Relaxed structures: Ba4BiO6

Biaxial strain was applied to Ba4BiO6 in the (10-10) plane. Positive strain is tensile. Indices refer to the conventional cell of the ordered crystal (R-3c). The atoms and the rest of the lattice relaxed, so that the only stress is the imposed one.

Ba4BiO6 (R-3c), unstable to distortion according to a learned potential, relaxed in PBEsol:
{"group": "R-3c", "cell": {"a": 10.499, "c": 12.839}, "sites": [["Ba", "6a", 0, 0, 0.25], ["Ba", "18e", 0, 0.3591, 0.25], ["Bi", "6b", 0, 0, 0], ["O", "36f", 0.028, 0.189, 0.3969]]}

Ba4BiO6 (R-3c), unstable to distortion according to a learned potential, relaxed in HSE06:
{"group": "R-3c", "cell": {"a": 10.589, "c": 12.918}, "sites": [["Ba", "6a", 0, 0, 0.25], ["Ba", "18e", 0, 0.3596, 0.25], ["Bi", "6b", 0, 0, 0], ["O", "36f", 0.0287, 0.1868, 0.3981]]}

Ba4BiO6 (R-3c), -2.4% biaxial strain in the (10-10) plane, relaxed in r2SCAN:
{"group": "C2/c", "cell": {"a": 10.533, "b": 10.341, "c": 7.534, "beta": 92.65}, "sites": [["Ba", "4e", 0, 0.1119, 0.75], ["Ba", "4e", 0, 0.2485, 0.25], ["Ba", "8f", 0.1784, 0.4285, 0.8919], ["Bi", "4d", 0.25, 0.25, 0.5], ["O", "8f", 0.0676, 0.3572, 0.5593], ["O", "8f", 0.1325, 0.072, 0.4312], ["O", "8f", 0.2371, 0.3161, 0.2111]]}

Ba4BiO6 (R-3c), -2.4% biaxial strain in the (10-10) plane, relaxed in PBEsol:
{"group": "C2/c", "cell": {"a": 10.433, "b": 10.247, "c": 7.466, "beta": 92.79}, "sites": [["Ba", "4e", 0, 0.1118, 0.75], ["Ba", "4e", 0, 0.248, 0.25], ["Ba", "8f", 0.1779, 0.4282, 0.8925], ["Bi", "4d", 0.25, 0.25, 0.5], ["O", "8f", 0.0661, 0.3579, 0.5596], ["O", "8f", 0.1315, 0.0705, 0.4315], ["O", "8f", 0.2368, 0.3162, 0.2086]]}

Ba4BiO6 (R-3c), -2.4% biaxial strain in the (10-10) plane, relaxed in HSE06:
{"group": "C2/c", "cell": {"a": 10.504, "b": 10.335, "c": 7.516, "beta": 92.86}, "sites": [["Ba", "4e", 0, 0.1116, 0.75], ["Ba", "4e", 0, 0.2479, 0.25], ["Ba", "8f", 0.1781, 0.4284, 0.8928], ["Bi", "4d", 0.25, 0.25, 0.5], ["O", "8f", 0.0688, 0.3571, 0.5579], ["O", "8f", 0.1325, 0.0729, 0.4329], ["O", "8f", 0.2368, 0.3145, 0.2118]]}

Ba4BiO6 (R-3c), -1.2% biaxial strain in the (10-10) plane, relaxed in r2SCAN:
{"group": "C2/c", "cell": {"a": 10.562, "b": 10.468, "c": 7.511, "beta": 91.32}, "sites": [["Ba", "4e", 0, 0.1109, 0.75], ["Ba", "4e", 0, 0.2492, 0.25], ["Ba", "8f", 0.1792, 0.4293, 0.8911], ["Bi", "4d", 0.25, 0.25, 0.5], ["O", "8f", 0.0676, 0.3572, 0.5586], ["O", "8f", 0.1333, 0.0741, 0.4283], ["O", "8f", 0.2392, 0.3161, 0.2107]]}

Ba4BiO6 (R-3c), -1.2% biaxial strain in the (10-10) plane, relaxed in PBEsol:
{"group": "C2/c", "cell": {"a": 10.46, "b": 10.373, "c": 7.442, "beta": 91.43}, "sites": [["Ba", "4e", 0, 0.1105, 0.75], ["Ba", "4e", 0, 0.2489, 0.25], ["Ba", "8f", 0.1788, 0.4289, 0.8918], ["Bi", "4d", 0.25, 0.25, 0.5], ["O", "8f", 0.0661, 0.3581, 0.5589], ["O", "8f", 0.1323, 0.0726, 0.4282], ["O", "8f", 0.2389, 0.3164, 0.2082]]}

Ba4BiO6 (R-3c), -1.2% biaxial strain in the (10-10) plane, relaxed in HSE06:
{"group": "C2/c", "cell": {"a": 10.532, "b": 10.462, "c": 7.496, "beta": 91.53}, "sites": [["Ba", "4e", 0, 0.1106, 0.75], ["Ba", "4e", 0, 0.2489, 0.25], ["Ba", "8f", 0.179, 0.4291, 0.8918], ["Bi", "4d", 0.25, 0.25, 0.5], ["O", "8f", 0.0688, 0.3573, 0.5571], ["O", "8f", 0.1332, 0.0752, 0.4299], ["O", "8f", 0.239, 0.3145, 0.2116]]}

Ba4BiO6 (R-3c), +1.2% biaxial strain in the (10-10) plane, relaxed in r2SCAN:
{"group": "C2/c", "cell": {"a": 10.626, "b": 10.723, "c": 7.473, "beta": 91.31}, "sites": [["Ba", "4e", 0, 0.1085, 0.25], ["Ba", "4e", 0, 0.2511, 0.75], ["Ba", "8f", 0.1804, 0.4304, 0.1108], ["Bi", "4d", 0.25, 0.25, 0.5], ["O", "8f", 0.0683, 0.3582, 0.4436], ["O", "8f", 0.1343, 0.0788, 0.5776], ["O", "8f", 0.2442, 0.3161, 0.7902]]}

Ba4BiO6 (R-3c), +1.2% biaxial strain in the (10-10) plane, relaxed in PBEsol:
{"group": "C2/c", "cell": {"a": 10.519, "b": 10.625, "c": 7.401, "beta": 91.25}, "sites": [["Ba", "4e", 0, 0.1076, 0.25], ["Ba", "4e", 0, 0.2513, 0.75], ["Ba", "8f", 0.1801, 0.43, 0.1102], ["Bi", "4d", 0.25, 0.25, 0.5], ["O", "8f", 0.0668, 0.3592, 0.4433], ["O", "8f", 0.1332, 0.0775, 0.5784], ["O", "8f", 0.2441, 0.3167, 0.7927]]}

Ba4BiO6 (R-3c), +1.2% biaxial strain in the (10-10) plane, relaxed in HSE06:
{"group": "C2/c", "cell": {"a": 10.592, "b": 10.716, "c": 7.462, "beta": 91.1}, "sites": [["Ba", "4e", 0, 0.1084, 0.25], ["Ba", "4e", 0, 0.2513, 0.75], ["Ba", "8f", 0.1804, 0.4303, 0.1113], ["Bi", "4d", 0.25, 0.25, 0.5], ["O", "8f", 0.0695, 0.3585, 0.4451], ["O", "8f", 0.134, 0.0803, 0.5764], ["O", "8f", 0.2443, 0.3148, 0.789]]}

Ba4BiO6 (R-3c), +2.4% biaxial strain in the (10-10) plane, relaxed in r2SCAN:
{"group": "C2/c", "cell": {"a": 10.662, "b": 10.85, "c": 7.458, "beta": 92.6}, "sites": [["Ba", "4e", 0, 0.107, 0.25], ["Ba", "4e", 0, 0.2524, 0.75], ["Ba", "8f", 0.1808, 0.4308, 0.1123], ["Bi", "4d", 0.25, 0.25, 0.5], ["O", "8f", 0.069, 0.3592, 0.445], ["O", "8f", 0.1343, 0.0816, 0.5807], ["O", "8f", 0.2472, 0.3162, 0.7907]]}

Ba4BiO6 (R-3c), +2.4% biaxial strain in the (10-10) plane, relaxed in PBEsol:
{"group": "C2/c", "cell": {"a": 10.551, "b": 10.751, "c": 7.385, "beta": 92.57}, "sites": [["Ba", "4e", 0, 0.1058, 0.25], ["Ba", "4e", 0, 0.2528, 0.75], ["Ba", "8f", 0.1804, 0.4304, 0.1116], ["Bi", "4d", 0.25, 0.25, 0.5], ["O", "8f", 0.0676, 0.3604, 0.4447], ["O", "8f", 0.1332, 0.0804, 0.5819], ["O", "8f", 0.2472, 0.3169, 0.7931]]}

Ba4BiO6 (R-3c), +2.4% biaxial strain in the (10-10) plane, relaxed in HSE06:
{"group": "C2/c", "cell": {"a": 10.624, "b": 10.843, "c": 7.449, "beta": 92.4}, "sites": [["Ba", "4e", 0, 0.1067, 0.25], ["Ba", "4e", 0, 0.253, 0.75], ["Ba", "8f", 0.1806, 0.4306, 0.1135], ["Bi", "4d", 0.25, 0.25, 0.5], ["O", "8f", 0.0703, 0.3598, 0.4465], ["O", "8f", 0.1339, 0.0833, 0.5798], ["O", "8f", 0.2477, 0.3149, 0.7893]]}

Ba4BiO6 (R-3c), +2.4% biaxial strain in the (10-10) plane, other dimensions held, relaxed in r2SCAN:
{"group": "C2/c", "cell": {"a": 10.765, "b": 10.85, "c": 7.552, "beta": 91.27}, "sites": [["Ba", "4e", 0, 0.1074, 0.25], ["Ba", "4e", 0, 0.2519, 0.75], ["Ba", "8f", 0.1802, 0.4299, 0.1111], ["Bi", "4d", 0.25, 0.25, 0.5], ["O", "8f", 0.0701, 0.3586, 0.4451], ["O", "8f", 0.1337, 0.0808, 0.5771], ["O", "8f", 0.2442, 0.3151, 0.7888]]}

Ba4BiO6 (R-3c), +2.4% biaxial strain in the (10-10) plane, other dimensions held, relaxed in PBEsol:
{"group": "C2/c", "cell": {"a": 10.657, "b": 10.751, "c": 7.48, "beta": 91.2}, "sites": [["Ba", "4e", 0, 0.1062, 0.25], ["Ba", "4e", 0, 0.252, 0.75], ["Ba", "8f", 0.1796, 0.4293, 0.1099], ["Bi", "4d", 0.25, 0.25, 0.5], ["O", "8f", 0.0685, 0.3595, 0.4448], ["O", "8f", 0.1327, 0.0795, 0.5778], ["O", "8f", 0.2439, 0.3155, 0.7913]]}

Ba4BiO6 (R-3c), +2.4% biaxial strain in the (10-10) plane, other dimensions held, relaxed in HSE06:
{"group": "C2/c", "cell": {"a": 10.73, "b": 10.843, "c": 7.538, "beta": 91.07}, "sites": [["Ba", "4e", 0, 0.1072, 0.25], ["Ba", "4e", 0, 0.2524, 0.75], ["Ba", "8f", 0.1802, 0.4298, 0.112], ["Bi", "4d", 0.25, 0.25, 0.5], ["O", "8f", 0.0716, 0.3592, 0.4465], ["O", "8f", 0.1333, 0.0824, 0.576], ["O", "8f", 0.2445, 0.3136, 0.7876]]}
